Relaxed structures from a DFT study of C on O's site in MgO (Fm-3m)

They can include metastable forms and reference structures, such as a clean host or a free molecule. Learned potentials proposed many of the starting structures, and made any amorphous part.

A periodic cell (CMg80O79, charge +3, atomic moments summing to 0.7 μB), relaxed in r2SCAN:
160
Lattice="-4.204 8.408 8.408 -8.408 8.408 -4.204 -4.204 -8.408 8.408" pbc="T T T"
O -4.207 4.207 -2.093
Mg -8.42 6.262 -2.114
O -6.314 6.291 -2.091
O -8.41 8.46 -2.101
Mg -2.217 2.102 -0.103
O -4.235 2.102 -0.011
Mg -8.405 4.193 -0.005
O -6.312 4.199 0.009
Mg -4.223 4.207 0
O -8.403 6.288 -0.003
Mg -6.297 6.261 0.02
Mg -8.423 8.272 0.02
O -10.479 8.434 -0.012
O -10.5 2.102 2.048
Mg -6.319 0.003 2.11
O -4.223 -0.006 2.106
Mg -2.158 -0.028 2.099
Mg -8.393 2.102 2.076
O -6.326 2.102 2.113
Mg -4.255 2.102 2.086
O -2.201 2.102 2.089
Mg -10.509 4.215 2.066
O -8.423 4.194 2.115
Mg -6.319 4.201 2.11
O -4.223 4.21 2.106
O -10.499 6.302 2.103
Mg -8.409 6.282 2.122
O -6.315 6.309 2.104
Mg -10.505 8.409 2.104
O -8.396 8.432 2.079
O -10.467 10.51 2.063
Mg -10.505 12.611 2.105
Mg -6.305 8.377 2.157
Mg -8.403 10.51 2.236
Mg -10.508 2.102 3.998
Mg -6.311 -2.091 4.214
O -4.203 -2.094 4.201
Mg -2.115 -2.119 4.201
Mg -8.416 0.008 4.215
O -6.323 0.008 4.22
Mg -4.221 -0.008 4.203
Mg -6.29 2.102 4.193
O -4.225 2.102 4.201
Mg -2.231 2.102 4.197
Mg -8.416 4.195 4.215
O -6.323 4.196 4.22
Mg -4.221 4.211 4.203
O -12.601 6.298 4.206
Mg -10.509 6.327 4.197
O -8.422 6.292 4.218
Mg -6.311 6.295 4.214
O -4.203 6.298 4.201
Mg -12.594 8.41 4.199
O -10.498 8.411 4.199
Mg -8.41 8.398 4.228
O -6.309 8.396 4.217
O -12.587 10.51 4.197
Mg -10.514 10.51 4.217
O -8.412 10.51 4.23
Mg -12.593 12.611 4.2
O -10.497 12.61 4.199
O -12.6 14.723 4.207
O -10.528 0.062 4.263
O -8.46 2.102 4.261
O -10.527 4.142 4.263
Mg -12.958 2.103 5.933
Mg -6.313 -4.192 6.299
O -4.199 -4.194 6.296
Mg -8.402 -2.119 6.312
O -6.312 -2.089 6.312
Mg -4.198 -2.094 6.299
Mg -10.529 -0.137 6.328
Mg -6.266 -0.01 6.31
O -4.183 0 6.298
O -8.466 0.064 6.327
Mg -8.196 2.102 6.312
O -6.244 2.102 6.303
Mg -4.185 2.102 6.311
O -8.465 4.141 6.327
O -12.616 4.153 6.305
Mg -6.266 4.215 6.31
O -4.183 4.204 6.298
Mg -10.529 4.342 6.327
O -10.518 6.322 6.316
Mg -8.402 6.324 6.312
O -6.312 6.293 6.312
Mg -4.198 6.298 6.299
Mg -12.625 6.35 6.293
O -12.607 8.412 6.299
Mg -10.512 8.42 6.31
O -8.411 8.405 6.315
Mg -6.313 8.396 6.299
Mg -12.594 10.51 6.308
O -10.512 10.51 6.305
Mg -8.435 10.51 6.297
O -12.607 12.608 6.299
Mg -10.512 12.6 6.31
C -11.642 2.1 7.441
O -4.189 -6.306 8.297
O -12.552 2.102 8.349
O -6.304 -4.22 8.411
Mg -4.208 -4.172 8.356
O -8.412 -2.094 8.408
Mg -6.299 -2.105 8.405
Mg -8.35 -0.032 8.415
O -6.285 -0.006 8.402
O -10.506 0.05 8.415
O -8.289 2.103 8.398
Mg -6.236 2.102 8.427
O -14.683 4.178 8.397
O -10.507 4.152 8.412
Mg -8.35 4.236 8.414
O -6.285 4.21 8.402
Mg -12.627 4.34 8.427
O -12.607 6.324 8.405
O -8.412 6.299 8.408
Mg -6.299 6.309 8.405
Mg -10.501 6.351 8.427
Mg -12.609 8.419 8.403
O -10.516 8.414 8.417
Mg -8.427 8.406 8.407
O -6.304 8.424 8.411
Mg -4.208 8.377 8.356
Mg -14.685 10.51 8.404
O -12.605 10.51 8.405
Mg -10.521 10.51 8.403
Mg -10.131 2.102 8.753
Mg -6.362 -4.175 10.507
Mg -8.414 -2.102 10.516
O -6.302 -2.108 10.508
O -8.407 0.015 10.504
Mg -6.287 -0.003 10.51
O -6.275 2.102 10.517
O -12.6 4.181 10.487
O -8.408 4.189 10.504
Mg -6.287 4.207 10.51
O -14.703 6.31 10.512
Mg -12.614 6.33 10.53
O -10.519 6.303 10.512
Mg -8.414 6.305 10.515
O -6.301 6.312 10.508
Mg -14.713 8.396 10.474
O -12.627 8.419 10.523
O -10.498 2.102 10.606
Mg -8.297 2.102 10.617
Mg -10.509 4.234 10.564
Mg -6.319 -2.085 12.609
Mg -8.405 -0.013 12.617
O -6.303 -0.003 12.6
O -8.396 2.102 12.625
Mg -12.614 4.215 12.637
O -10.513 4.216 12.624
Mg -8.405 4.217 12.617
O -6.303 4.207 12.601
Mg -14.713 6.286 12.606
O -12.626 6.32 12.626
Mg -10.506 2.102 12.651
O -8.403 -0.01 14.704
O -10.523 2.102 14.7
Mg -8.421 2.102 14.663

A periodic cell (CMg80O79, charge +6), relaxed in r2SCAN:
160
Lattice="-4.204 8.408 8.408 -8.408 8.408 -4.204 -4.204 -8.408 8.408" pbc="T T T"
O -4.199 4.19 -2.075
Mg -8.415 6.1 -2.117
O -6.331 6.235 -2.076
O -8.069 8.753 -1.923
Mg -2.185 2.098 -0.059
O -4.216 2.09 0.013
Mg -8.424 4.127 0.001
O -6.317 4.143 0.011
Mg -4.213 4.168 0.008
Mg -6.301 6.099 0.009
O -8.376 6.249 -0.04
Mg -8.787 8.017 0.376
O -10.515 2.103 2.042
O -10.454 10.489 2.036
O -4.264 -0.006 2.107
Mg -2.302 -0.007 2.09
Mg -8.402 2.093 2.061
O -6.34 2.097 2.12
Mg -4.281 2.11 2.091
O -2.168 2.083 2.123
Mg -10.511 4.208 2.06
O -8.424 4.182 2.119
Mg -6.321 4.167 2.12
O -4.237 4.219 2.1
O -10.469 6.338 2.064
O -6.343 6.355 2.054
O -8.376 8.444 2.146
Mg -10.503 12.597 2.076
Mg -8.393 6.197 2.213
Mg -10.607 8.431 2.199
Mg -6.307 8.403 2.299
Mg -8.419 10.524 2.298
Mg -10.495 2.12 3.98
Mg -8.362 0.008 4.148
Mg -2.212 -2.208 4.173
Mg -6.32 -2.095 4.218
O -4.227 -2.11 4.192
O -10.529 0.047 4.202
O -6.329 0.003 4.218
Mg -4.273 -0.01 4.207
O -2.147 0.034 4.161
O -12.555 2.09 4.207
Mg -6.3 2.108 4.195
O -4.255 2.107 4.2
Mg -2.298 2.116 4.199
Mg -8.414 4.188 4.233
O -6.333 4.21 4.215
Mg -4.242 4.22 4.201
O -12.59 6.313 4.196
Mg -10.506 6.349 4.205
O -8.412 6.295 4.234
Mg -6.306 6.295 4.247
O -4.215 6.304 4.184
Mg -12.612 8.418 4.219
O -10.504 8.42 4.211
O -12.589 10.505 4.187
Mg -10.52 10.508 4.243
Mg -12.6 12.577 4.186
O -10.5 12.589 4.186
O -8.474 2.091 4.272
O -10.518 4.164 4.251
Mg -8.42 8.402 4.282
O -6.313 8.402 4.258
O -8.409 10.509 4.26
O -12.581 14.762 4.255
Mg -10.267 -0.326 6.057
Mg -12.933 2.364 6.057
Mg -6.298 -4.212 6.315
O -4.189 -4.196 6.303
Mg -8.343 -2.189 6.318
O -6.306 -2.105 6.322
Mg -4.212 -2.096 6.297
O -8.414 0.048 6.329
Mg -6.258 -0.013 6.301
O -4.203 0.001 6.298
Mg -8.19 2.12 6.301
O -6.255 2.108 6.312
Mg -4.213 2.112 6.311
O -12.562 4.219 6.319
O -8.462 4.158 6.329
Mg -6.267 4.224 6.312
O -4.182 4.21 6.298
Mg -10.495 4.44 6.292
Mg -8.388 6.348 6.326
O -6.298 6.303 6.333
Mg -4.199 6.295 6.279
Mg -12.625 6.377 6.292
O -10.507 6.375 6.311
O -12.619 8.418 6.298
Mg -10.518 8.432 6.321
O -8.393 8.414 6.339
Mg -6.309 8.404 6.312
Mg -12.607 10.487 6.306
O -10.51 10.496 6.312
Mg -8.422 10.502 6.325
Mg -10.502 12.537 6.301
O -12.616 12.551 6.297
C -11.734 0.889 7.523
O -10.69 0.356 8.059
O -12.265 1.939 8.051
Mg -4.19 -4.138 8.35
O -6.291 -4.218 8.437
O -8.466 -2.054 8.39
Mg -6.282 -2.103 8.409
Mg -8.242 -0.001 8.408
O -6.274 0.003 8.4
O -8.409 2.089 8.361
Mg -6.242 2.112 8.419
O -14.665 4.157 8.373
O -10.532 4.217 8.358
O -6.291 4.213 8.408
Mg -8.344 4.273 8.403
Mg -12.617 4.387 8.403
O -12.619 6.35 8.397
O -8.4 6.319 8.419
Mg -6.286 6.32 8.417
Mg -10.51 6.375 8.422
Mg -12.618 8.424 8.395
O -10.523 8.417 8.417
Mg -8.449 8.412 8.405
O -12.625 10.495 8.401
Mg -10.527 10.486 8.407
O -6.242 8.43 8.472
Mg -10.264 2.363 8.723
O -8.478 0.021 10.448
Mg -14.704 8.396 10.441
Mg -6.402 -4.125 10.51
Mg -8.438 -2.085 10.502
O -6.323 -2.089 10.495
Mg -6.287 0.003 10.514
O -6.316 2.09 10.493
O -12.597 4.157 10.456
O -8.435 4.189 10.485
Mg -6.312 4.165 10.496
O -14.713 6.297 10.492
Mg -12.623 6.334 10.508
O -10.54 6.307 10.515
Mg -8.454 6.301 10.504
O -6.261 6.35 10.525
O -12.633 8.416 10.512
Mg -10.536 8.413 10.503
O -10.543 2.083 10.569
Mg -8.348 2.096 10.584
Mg -10.527 4.276 10.594
Mg -14.717 6.214 12.535
Mg -6.325 -2.075 12.597
Mg -8.405 -0.006 12.624
O -6.327 -0.002 12.584
O -8.421 2.098 12.608
Mg -6.302 2.089 12.594
O -10.528 4.211 12.631
Mg -8.432 4.19 12.613
O -6.321 4.19 12.586
O -12.646 6.315 12.635
Mg -10.509 2.112 12.677
Mg -12.617 4.202 12.651
O -8.397 -0.001 14.683
O -10.496 2.1 14.736
Mg -8.414 2.113 14.662
Mg -8.4 -0.001 16.648

A periodic cell (CMg80O79, charge +5, atomic moments summing to 0.6 μB), relaxed in r2SCAN:
160
Lattice="-4.204 8.408 8.408 -8.408 8.408 -4.204 -4.204 -8.408 8.408" pbc="T T T"
O -4.201 4.194 -2.085
Mg -8.412 6.143 -2.102
O -6.324 6.247 -2.086
O -8.154 8.664 -1.88
O -4.213 2.096 0.01
Mg -2.17 2.102 -0.048
Mg -8.424 4.145 0.004
O -6.317 4.164 0.008
Mg -4.214 4.182 0.003
Mg -6.314 6.144 0.006
O -8.398 6.269 -0.015
Mg -8.667 8.145 0.257
O -10.461 10.495 2.043
O -4.246 -0.001 2.107
Mg -2.262 -0.002 2.102
O -10.513 2.103 2.05
Mg -8.401 2.097 2.069
O -6.333 2.102 2.119
Mg -4.267 2.112 2.09
O -2.158 2.092 2.116
Mg -10.514 4.21 2.071
O -8.423 4.189 2.117
Mg -6.322 4.183 2.116
O -4.233 4.219 2.099
O -10.495 6.313 2.092
O -6.336 6.351 2.06
O -8.397 8.422 2.133
Mg -10.501 12.599 2.08
Mg -8.41 6.236 2.175
Mg -10.572 8.414 2.163
Mg -6.317 8.406 2.258
Mg -8.416 10.511 2.259
Mg -10.498 2.115 4.002
Mg -2.172 -2.168 4.195
Mg -6.314 -2.098 4.214
O -4.218 -2.106 4.197
O -10.523 0.041 4.208
Mg -8.368 0.005 4.159
O -6.324 0.004 4.217
Mg -4.256 -0.01 4.21
O -2.133 0.014 4.184
O -12.563 2.093 4.213
Mg -6.296 2.107 4.196
O -4.239 2.108 4.199
Mg -2.259 2.104 4.198
Mg -8.414 4.196 4.223
O -6.326 4.209 4.215
Mg -4.232 4.219 4.199
O -12.601 6.311 4.204
Mg -10.511 6.342 4.202
O -8.414 6.298 4.228
Mg -6.311 6.298 4.233
O -4.213 6.307 4.188
Mg -12.609 8.417 4.212
O -10.506 8.418 4.206
O -6.313 8.403 4.242
O -12.594 10.51 4.19
Mg -10.518 10.507 4.228
O -8.408 10.509 4.243
Mg -12.6 12.589 4.191
O -10.5 12.594 4.188
O -8.467 2.094 4.268
O -10.519 4.159 4.258
Mg -8.422 8.402 4.264
O -12.585 14.762 4.253
Mg -10.305 -0.28 6.097
Mg -12.889 2.32 6.099
Mg -6.301 -4.206 6.313
O -4.195 -4.203 6.307
Mg -8.356 -2.173 6.314
O -6.309 -2.099 6.318
Mg -4.209 -2.1 6.303
O -8.419 0.044 6.325
Mg -6.262 -0.01 6.303
O -4.2 0.001 6.3
Mg -8.209 2.117 6.303
O -6.259 2.11 6.312
Mg -4.205 2.108 6.31
O -12.57 4.209 6.317
O -8.458 4.159 6.325
Mg -6.271 4.224 6.311
O -4.184 4.211 6.298
Mg -10.499 4.418 6.297
Mg -8.389 6.343 6.322
O -6.298 6.306 6.328
Mg -4.199 6.299 6.286
Mg -12.625 6.369 6.294
O -10.507 6.367 6.31
O -12.619 8.42 6.299
Mg -10.516 8.431 6.316
O -8.393 8.413 6.332
Mg -6.307 8.408 6.309
Mg -12.608 10.497 6.306
O -10.509 10.501 6.308
Mg -8.418 10.504 6.319
O -12.614 12.571 6.299
Mg -10.503 12.551 6.301
C -11.612 1.003 7.407
O -12.357 1.889 8.147
O -10.735 0.259 8.156
O -6.298 -4.211 8.431
Mg -4.196 -4.149 8.362
O -8.464 -2.053 8.392
Mg -6.292 -2.1 8.408
Mg -8.277 0.007 8.405
O -6.286 0.007 8.401
O -8.416 2.095 8.365
Mg -6.251 2.113 8.421
O -14.668 4.159 8.379
O -10.525 4.209 8.364
O -6.292 4.213 8.408
Mg -12.61 4.349 8.399
Mg -8.354 4.262 8.405
O -12.617 6.336 8.398
O -8.401 6.318 8.417
Mg -6.288 6.321 8.42
Mg -10.507 6.368 8.421
Mg -12.616 8.421 8.397
O -10.518 8.419 8.417
Mg -8.436 8.414 8.406
O -12.622 10.5 8.404
Mg -10.523 10.496 8.406
O -6.248 8.428 8.466
Mg -10.304 2.32 8.682
Mg -6.387 -4.139 10.508
Mg -8.435 -2.085 10.501
O -6.321 -2.091 10.498
O -8.472 0.021 10.455
Mg -6.294 0.006 10.512
O -6.317 2.096 10.495
O -12.597 4.158 10.458
O -8.427 4.196 10.49
Mg -6.31 4.182 10.505
O -14.711 6.299 10.494
Mg -12.617 6.326 10.507
O -10.53 6.307 10.511
Mg -8.437 6.305 10.51
O -6.264 6.35 10.524
Mg -14.704 8.397 10.451
O -12.627 8.415 10.512
Mg -10.527 8.414 10.506
O -10.534 2.091 10.561
Mg -8.361 2.102 10.572
Mg -10.521 4.263 10.58
Mg -14.714 6.231 12.549
Mg -6.321 -2.081 12.598
Mg -8.407 -0.002 12.62
O -6.324 -0.002 12.588
O -8.418 2.101 12.608
Mg -6.303 2.095 12.597
Mg -12.614 4.201 12.638
O -10.523 4.209 12.627
Mg -8.421 4.201 12.614
O -6.316 4.199 12.595
O -12.636 6.313 12.627
Mg -10.509 2.111 12.665
O -8.398 0.001 14.694
O -10.498 2.101 14.732
Mg -8.415 2.112 14.668
Mg -8.397 0.005 16.683

A periodic cell (CMg39O38, charge +6), relaxed in HSE06:
78
Lattice="-6.306 4.204 6.306 -6.306 -6.306 4.204 6.306 4.204 6.306" pbc="T T T"
O -2.048 -2.054 2.138
Mg -2.266 0.005 2.097
O 0.356 0.357 2.3
C 0.899 0.906 3.32
O 0.364 1.938 3.847
Mg -4.195 -4.212 4.007
Mg -2.185 -2.202 4.193
Mg -4.233 0.029 4.19
O -2.153 0.047 4.178
O -4.236 2.141 4.19
Mg -2.268 2.13 4.19
O -4.21 -2.164 4.255
Mg -0.371 -0.359 4.535
Mg 2.376 2.354 4.503
Mg -6.616 -3.948 6.062
Mg -4.22 2.082 6.249
O -6.263 -2.083 6.298
O -2.106 -2.111 6.268
Mg -4.184 -1.884 6.276
Mg -6.302 0.042 6.287
O -4.205 0.066 6.299
O 0.024 0.052 6.316
O -2.064 2.123 6.267
O 4.244 4.208 6.332
Mg -2.166 0.066 6.373
O 2.105 2.109 6.356
O -6.284 2.172 6.357
Mg 0.006 2.127 6.463
Mg -3.939 3.918 8.161
O -4.189 -2.099 8.335
O -8.361 -2.128 8.356
Mg -6.288 -1.968 8.37
Mg -2.042 -2.05 8.364
Mg -8.391 0.001 8.385
O -6.311 -0.004 8.391
Mg -4.19 0.001 8.401
O -2.089 0.005 8.403
Mg 0.001 0.011 8.401
Mg -6.29 1.958 8.412
O -4.2 2.067 8.428
Mg -2.038 2.06 8.436
O 0.012 2.106 8.444
Mg 2.108 2.121 8.43
O -2.073 4.247 8.412
Mg 0.038 4.208 8.408
O 2.072 4.194 8.417
O -4.368 4.585 10.153
Mg -8.337 -2.103 10.432
O -6.279 -2.149 10.437
O -2.069 6.319 10.45
O -10.509 -2.059 10.498
O -8.442 -0.031 10.542
Mg -6.286 -0.038 10.495
O -4.202 -0.041 10.488
Mg -2.152 -0.025 10.45
O 0.038 -0.016 10.508
Mg -4.186 1.939 10.506
O -6.273 2.059 10.481
O -2.124 2.145 10.505
Mg 0.029 2.154 10.474
Mg -1.933 4.228 10.498
O 0.039 4.228 10.519
Mg 0.038 6.319 10.508
Mg -4.214 -2.058 10.562
O -4.212 2.179 12.542
Mg -8.182 0.012 12.585
O -6.242 -0.005 12.585
Mg -4.22 0.002 12.601
O -2.161 -0.008 12.611
Mg -2.168 2.192 12.582
O -2.128 4.257 12.557
Mg -6.252 2.04 12.664
Mg -4.192 4.238 12.737
Mg -2.022 6.335 12.692
O -6.286 2.121 14.673
Mg -4.19 2.109 14.672
O -4.176 4.213 14.689
Mg -6.296 2.112 16.656

A periodic cell (CMg39O38, charge +5, net moment 1 μB), relaxed in HSE06:
78
Lattice="-6.306 4.204 6.306 -6.306 -6.306 4.204 6.306 4.204 6.306" pbc="T T T"
O -2.054 -2.058 2.133
Mg -2.229 0.01 2.108
O 0.273 0.273 2.333
C 0.999 1.003 3.209
O 0.276 1.892 3.926
Mg -4.192 -4.207 4.027
O -4.207 -2.156 4.247
Mg -2.155 -2.167 4.208
Mg -4.228 0.024 4.192
O -2.141 0.02 4.195
O -4.221 2.135 4.191
Mg -2.231 2.114 4.189
Mg -0.265 -0.254 4.443
Mg 2.335 2.321 4.459
Mg -6.574 -3.982 6.093
O -6.27 -2.087 6.296
O -2.128 -2.131 6.291
Mg -4.19 -1.914 6.282
Mg -6.306 0.042 6.288
O -4.204 0.048 6.299
Mg -2.139 0.043 6.346
O 0.005 0.027 6.317
Mg -4.209 2.078 6.256
O -2.062 2.12 6.267
O 2.11 2.114 6.343
O 4.245 4.215 6.336
Mg 0.01 2.114 6.43
O -6.284 2.168 6.354
Mg -3.975 3.961 8.191
O -8.362 -2.128 8.362
O -4.194 -2.097 8.352
Mg -2.053 -2.06 8.379
Mg -6.287 -1.992 8.372
Mg -8.392 0.005 8.385
O -6.311 -0.001 8.392
Mg -4.19 0.01 8.401
O -2.092 0.003 8.402
Mg -0.003 0.008 8.398
Mg -6.291 1.989 8.421
O -4.195 2.079 8.415
Mg -2.047 2.065 8.422
O 0.012 2.106 8.433
Mg 2.114 2.123 8.42
O -2.079 4.245 8.406
Mg 0.04 4.206 8.402
O 2.086 4.201 8.417
O -4.423 4.488 10.243
Mg -8.348 -2.102 10.442
O -6.284 -2.144 10.445
O -10.504 -2.064 10.499
O -8.44 -0.023 10.54
Mg -6.291 -0.027 10.496
O -4.204 -0.025 10.49
Mg -2.146 -0.011 10.458
O 0.035 -0.005 10.508
Mg -4.202 1.977 10.5
O -6.296 2.072 10.5
O -2.128 2.148 10.5
Mg 0.022 2.148 10.477
Mg -1.969 4.232 10.492
O 0.027 4.228 10.514
O -2.077 6.317 10.466
Mg 0.039 6.322 10.511
Mg -4.209 -2.058 10.554
O -4.211 2.172 12.548
Mg -8.212 0.01 12.593
O -6.258 -0.002 12.591
Mg -4.223 0.011 12.6
O -2.152 0.005 12.605
Mg -6.272 2.069 12.646
Mg -2.159 2.182 12.583
O -2.128 4.252 12.559
Mg -4.203 4.236 12.714
Mg -2.032 6.336 12.68
O -6.289 2.117 14.685
Mg -4.191 2.106 14.671
O -4.18 4.213 14.691
Mg -6.29 2.12 16.692

A periodic cell (CMg39O38, charge +4), relaxed in HSE06:
78
Lattice="-6.306 4.204 6.306 -6.306 -6.306 4.204 6.306 4.204 6.306" pbc="T T T"
O -2.057 -2.062 2.125
Mg -2.192 0.015 2.118
O 0.217 0.222 2.342
C 1.083 1.091 3.119
Mg -4.196 -4.206 4.039
O 0.215 1.873 3.983
O -4.207 -2.153 4.249
Mg -2.139 -2.149 4.212
Mg -4.218 0.019 4.195
O -2.139 0.003 4.207
O -4.209 2.128 4.189
Mg -2.192 2.102 4.182
Mg -0.202 -0.196 4.389
Mg 2.305 2.291 4.41
Mg -6.519 -4.008 6.117
O -6.276 -2.082 6.293
O -2.138 -2.143 6.302
Mg -4.196 -1.931 6.294
Mg -6.307 0.042 6.292
O -4.205 0.048 6.301
Mg -2.128 0.026 6.332
O -0.007 0.008 6.324
Mg -4.198 2.09 6.264
O -2.059 2.114 6.264
O 2.116 2.118 6.335
O -6.284 2.163 6.348
O 4.25 4.219 6.336
Mg 0.018 2.1 6.391
Mg -4.005 4.008 8.218
O -8.361 -2.125 8.366
O -4.192 -2.094 8.368
Mg -2.055 -2.064 8.389
Mg -6.282 -2.015 8.373
Mg -8.39 0.007 8.386
O -6.307 0.004 8.395
Mg -4.189 0.011 8.401
O -2.093 0.006 8.403
Mg -0.002 0.006 8.395
Mg -6.288 2.021 8.427
O -4.191 2.087 8.406
Mg -2.055 2.077 8.409
O 0.015 2.108 8.419
Mg 2.119 2.122 8.418
O -2.079 4.239 8.401
Mg 0.037 4.204 8.398
O 2.096 4.204 8.415
O -4.443 4.433 10.294
Mg -8.353 -2.105 10.449
O -10.499 -2.065 10.494
O -6.281 -2.14 10.451
Mg -4.197 -2.064 10.543
O -8.443 -0.021 10.54
Mg -6.295 -0.021 10.497
O -4.205 -0.013 10.49
Mg -2.138 0.001 10.467
O 0.029 0.003 10.501
Mg -4.21 2.015 10.495
O -6.307 2.067 10.51
Mg 0.018 2.145 10.475
O -2.126 2.151 10.494
Mg -1.995 4.233 10.49
O 0.026 4.227 10.511
O -2.076 6.317 10.477
Mg 0.038 6.324 10.511
Mg -8.229 0.003 12.6
O -6.257 -0.004 12.595
Mg -4.211 0.013 12.597
O -2.135 0.012 12.599
Mg -6.283 2.08 12.633
O -4.208 2.164 12.554
Mg -2.146 2.168 12.582
O -2.126 4.245 12.563
Mg -4.212 4.236 12.679
Mg -2.043 6.335 12.664
O -6.286 2.114 14.69
Mg -4.185 2.105 14.672
O -4.18 4.214 14.683
Mg -6.284 2.124 16.718

A periodic cell (CMg39O38, charge +3, net moment 1 μB), relaxed in HSE06:
78
Lattice="-6.306 4.204 6.306 -6.306 -6.306 4.204 6.306 4.204 6.306" pbc="T T T"
O -2.079 -2.104 2.13
Mg -2.129 -0.022 2.108
O 0.009 0.051 2.099
C 0.959 2.099 3.246
Mg -4.193 -4.213 3.998
O 0.065 2.102 4.136
Mg -2.107 -2.13 4.215
Mg -0.009 -0.143 4.205
Mg -4.2 0.004 4.194
O -2.078 0.019 4.2
O -4.209 2.116 4.211
Mg -2.221 2.11 4.193
O -4.202 -2.17 4.256
Mg 2.497 2.103 4.529
Mg -6.636 -4.205 5.918
O -6.298 -2.154 6.295
O -2.14 -2.165 6.3
Mg -4.211 -1.97 6.315
Mg -6.302 0.024 6.277
O -4.2 0.019 6.294
Mg -2.092 0.019 6.282
O 0.006 0.026 6.257
O -6.27 2.116 6.318
Mg -4.194 2.105 6.306
O -2.069 2.118 6.272
O 0.012 4.182 6.274
Mg 2.11 4.221 6.332
Mg 0.013 2.112 6.417
O 2.127 2.108 6.382
Mg -0.003 -0.004 8.35
O -4.194 -2.157 8.391
O -8.38 -2.118 8.393
Mg -2.047 -2.081 8.38
Mg -6.314 -1.969 8.409
Mg -8.395 0.004 8.384
O -6.301 0.014 8.391
Mg -4.197 0.019 8.387
O -2.104 -0.002 8.356
Mg -6.294 2.082 8.411
O -4.192 2.091 8.409
Mg -2.091 2.102 8.396
O 0.005 2.112 8.411
Mg 2.125 2.109 8.419
Mg -4.21 4.076 8.419
Mg 0.034 4.2 8.408
O 2.11 4.19 8.421
O -2.14 4.259 8.409
Mg -2.186 -0.008 10.392
O 0.021 -0.004 10.386
Mg -8.404 -2.097 10.508
O -2.085 -2.104 10.496
O -8.439 -0.012 10.542
Mg -6.28 -0.001 10.491
O -4.21 -0.015 10.472
O -6.294 2.075 10.506
Mg -4.182 2.076 10.516
O -2.091 2.087 10.493
Mg 0.013 2.122 10.467
Mg -2.046 4.174 10.496
O 0.028 4.194 10.501
O -4.19 4.255 10.495
O -1.973 6.306 10.483
Mg 0.059 6.306 10.513
O -10.507 -2.041 10.556
Mg -8.194 -0.007 12.599
O -6.24 -0.011 12.587
Mg -4.209 -0.002 12.588
O -2.181 -0.002 12.592
Mg -6.271 2.098 12.604
O -4.195 2.112 12.589
Mg -2.126 2.13 12.597
Mg -4.19 4.187 12.614
O -2.08 4.22 12.592
Mg -1.992 6.313 12.705
O -6.279 2.109 14.678
Mg -4.198 2.101 14.678
O -4.183 4.2 14.654
Mg -6.285 2.082 16.763

A periodic cell (CMg39O38, charge +2, net moment 2 μB), relaxed in HSE06:
78
Lattice="-6.306 4.204 6.306 -6.306 -6.306 4.204 6.306 4.204 6.306" pbc="T T T"
O -2.109 -2.116 2.139
Mg -2.133 -0.029 2.112
O -0.037 -0.029 2.07
O 0.687 2.103 3.521
Mg -4.23 -4.213 4.124
O -4.203 -2.125 4.243
Mg -2.103 -2.114 4.222
Mg 0.051 -0.078 4.152
Mg -4.228 0 4.205
O -2.057 0.06 4.198
O -4.251 2.109 4.219
Mg -2.286 2.108 4.201
Mg 2.374 2.103 4.509
Mg -6.612 -4.208 6.039
O -6.344 -2.074 6.274
O -2.116 -2.118 6.305
Mg -4.206 -1.987 6.319
Mg -6.326 0.016 6.292
O -4.201 0.025 6.298
Mg -2.086 0.022 6.285
O 0.009 0.064 6.251
O -6.299 2.098 6.319
Mg -4.224 2.099 6.319
O -2.058 2.112 6.262
O 0.008 4.149 6.259
Mg -2.099 4.199 6.303
O 4.196 4.204 6.314
O 2.09 2.106 6.391
Mg 0.006 2.11 6.484
C -4.636 -4.203 6.738
O -8.364 -2.156 8.402
O -4.167 -2.072 8.441
Mg -2.084 -2.074 8.403
Mg -6.256 -2.027 8.356
Mg -8.409 -0.01 8.416
O -6.314 0.003 8.41
Mg -4.201 0.016 8.408
O -2.1 0.017 8.377
Mg -0.014 -0.007 8.397
Mg -6.315 2.082 8.415
O -4.199 2.086 8.41
Mg -2.109 2.101 8.424
Mg -4.21 4.095 8.417
O -2.121 4.22 8.412
Mg 0.001 4.209 8.431
O 2.089 4.198 8.431
O -0.006 2.108 8.451
Mg 2.113 2.101 8.451
Mg -2.176 -0.004 10.437
O -0.027 -0.007 10.445
O -10.515 -2.085 10.531
Mg -4.205 -2.073 10.541
Mg -6.308 -0.005 10.502
O -4.224 0.001 10.511
O -6.307 2.089 10.514
Mg -4.198 2.086 10.536
O -2.109 2.081 10.514
Mg -0.01 2.124 10.508
O -4.167 4.176 10.546
Mg -2.086 4.175 10.52
O -0.003 4.207 10.509
O -2.034 6.308 10.534
Mg 0.008 6.307 10.523
O -8.451 -0.017 10.554
Mg -8.318 -0.006 12.636
O -6.303 -0.012 12.6
Mg -4.243 0.002 12.604
O -2.185 -0.001 12.628
Mg -6.304 2.103 12.607
O -4.219 2.1 12.63
Mg -2.134 2.133 12.613
Mg -4.203 4.177 12.639
O -2.112 4.219 12.63
Mg -0.008 8.382 12.596
Mg -2.036 6.306 12.695
O -6.311 2.113 14.698
Mg -4.23 2.104 14.713
O -4.208 4.191 14.714
